Relaxed structures: YScInN3

The Sc and In atoms of YScInN3 were arranged in different patterns on the sites that they share. All patterns used one cell of 12 atoms with 4 of these sites, and the atoms and the lattice relaxed.

YScInN3 (P-3m1), P-3m1 order with 33% unlike pairs, relaxed in PBEsol (VASP):
{"group": "P-3m1", "cell": {"a": 3.322, "c": 15.902}, "sites": [["In", "2d", "1/3", "2/3", 0.83], ["N", "2c", 0, 0, 0.2547], ["N", "2d", "1/3", "2/3", 0.0857], ["N", "2d", "1/3", "2/3", 0.5892], ["Sc", "2d", "1/3", "2/3", 0.3305], ["Y", "1a", 0, 0, 0], ["Y", "1b", 0, 0, 0.5]]}

YScInN3 (P-3m1), P-3m1 order with 0% unlike pairs, relaxed in PBEsol (VASP):
{"group": "P-3m1", "cell": {"a": 3.312, "c": 16.007}, "sites": [["In", "2d", "1/3", "2/3", 0.5838], ["N", "1a", 0, 0, 0], ["N", "1b", 0, 0, 0.5], ["N", "2d", "1/3", "2/3", 0.3326], ["N", "2d", "1/3", "2/3", 0.8416], ["Sc", "2d", "1/3", "2/3", 0.0789], ["Y", "2c", 0, 0, 0.2474]]}
